Crystal record: Au3Ga (Pm-3m)

This crystal was derived from Au3Cd (Pm-3m) by replacing Cd by Zn, then replacing Zn by Ga.

Method
PBEsol: plane-wave DFT (VASP), gave the structure
PET-OMat-S: machine-learned potential, relaxed for itself
r2SCAN: meta-GGA DFT (VASP), relaxed for itself
WC: plane-wave DFT with the Wu-Cohen GGA (GPAW), relaxed for itself

Computing times, on virtual CPUs of a shared server
Method | k-points | One run
PBEsol (VASP) | 9×9×9 | not given
WC (GPAW) | 9×9×9 | 28 s on 2 CPUs
r2SCAN (VASP) | 9×9×9 | not given
PET-OMat-S | n/a | under 1 s on 1 CPU
One run is the wall time to compute the 4-atom cell from scratch, at fixed geometry with those k-points, plus any analysis of its bands, orbitals and charges, which differs between methods.

A machine-learned potential finds that this structure, once disturbed, distorts and gains at least 47 meV per atom. The density of states is a broadened average over interpolated bands, and can be 20% or more from the value at the Fermi level itself. The Fermi velocity is from interpolated bands, which at times puts it 10 to 20% too low.

Structure
The crystal is cubic (Pm-3m). Its primitive cell in POSCAR format:
Au3Ga
1.0
4.0597 0 0
0 4.0597 0
0 0 4.0597
Ga Au
1 3
Direct
0 0 0
0 0.5 0.5
0.5 0 0.5
0.5 0.5 0

Properties
Property | PBEsol | PET-OMat-S | r2SCAN | WC
Formation energy (eV/atom) | −0.061 | −0.067 | −0.015 | −0.074
Volume per atom (Å³) | 16.73 | 17.74 | 17.17 | 17.07
Bulk modulus (GPa) | 148 | n/a | n/a | n/a
Density of states at E_F (states/eV per atom) | 0.37 | n/a | 0.34 | 0.38
Shear modulus (GPa) | 12 | n/a | n/a | n/a
Debye temperature from elasticity (K) | 113 | n/a | n/a | n/a
Highest phonon at Γ (cm⁻¹) | 141 | 122 | n/a | n/a
Mean Fermi velocity (10⁵ m/s) | 9.1 | n/a | 10.0 | 9.0

It has no band gap in PBEsol. In GPAW, PBEsol gives a Debye temperature from elasticity of 129 K.

Stability
At 0 K, PBEsol finds no imaginary vibration at the zone centre, though PET-OMat-S finds almost no stiffness against one strain.